Hexagonal Ta4V3 from first principles

The starting structure is a calculated one, made by putting other elements into a structure from the Materials Project or the Crystallography Open Database and relaxing it with the learned potential PET-OMat.

The geometry is from r2SCAN (our DFT code, 500 eV cutoff) under symmetry constraints. Values from PBEsol (our DFT code) follow a separate relaxation.

Computing times, on virtual CPUs of a shared AMD EPYC server
Method | k-points | One run
r2SCAN (our DFT code) | 9×9×7 | 38 s on 1 CPU
PBEsol (our DFT code) | 9×9×7 | 25 s on 1 CPU
r2SCAN+SOC (our DFT code) | 9×9×7 | 89 s on 1 CPU
MS1 (VASP) | 9×9×7 | not given
HSE06 (our DFT code) | 7×7×6 | 38 s on 4 CPUs
PBEsol+DMFT (w2dynamics) | 10×10×8 | not given
One run is the wall time to compute the 7-atom cell from scratch, at fixed geometry with those k-points, plus any analysis of its bands, orbitals and charges, which differs between methods. DMFT's k-points and times are for primitive cells, which can have fewer atoms, and one run covers its bands and all the iterations of its loop.

The resistivity is only the part that phonons cause in a perfect, ordered crystal, by the Boltzmann equation with harmonic phonons and no thermal expansion. In tests, half of 74 compounds measured 1.1 to 2 times r2SCAN's value, or 1.2 to 2.1 times PBEsol's, in part from their defects. A quarter measured more, carbides often several times as much, and a few about a third less than was computed. Spin-orbit coupling is left out, and can matter with Ta: in tests with Ta, W, Re, Ir and Pt, leaving it out put the resistivity 4 to 36% low. With a mean free path under about 3 nm a real metal's resistivity begins to saturate. That is left out, and may be why PBEsol puts titanium's and vanadium's about 25% high. Vanadium's is 60% high in r2SCAN, which makes its coupling too strong. The mean over directions is the inverse of the mean conductivity, and is near a polycrystal's value.

Hexagonal, P6/mmm (No. 191), with a = 4.970 Å, c = 5.290 Å
V 3g (0, 1/2, 1/2)
Ta 2c (1/3, 2/3, 0), 2e (0, 0, 0.243)

Formation energy (eV/atom): r2SCAN gives −0.042, PBEsol gives −0.026
Volume per atom (Å³): r2SCAN gives 16.17, PBEsol gives 15.83
Resistivity from phonons at 300 K (mean over directions), in μΩ cm: r2SCAN gives 62.4, PBEsol gives 62.8
Bulk modulus (GPa): PBEsol gives 206

It has no band gap in r2SCAN, and the states at the Fermi level are mainly V d and Ta d. It has none in HSE06 either. Dynamical mean-field theory (PBEsol+DMFT in w2dynamics; U = 4.9 eV and J = 0.64 eV on V d) describes the paramagnet at 600 K. Such results depend on U and J. The paramagnet is a Fermi liquid. It has a mass enhancement of 1.1 and no large unscreened d moment.

At 0 K, r2SCAN finds no imaginary vibration in a supercell of 56 atoms.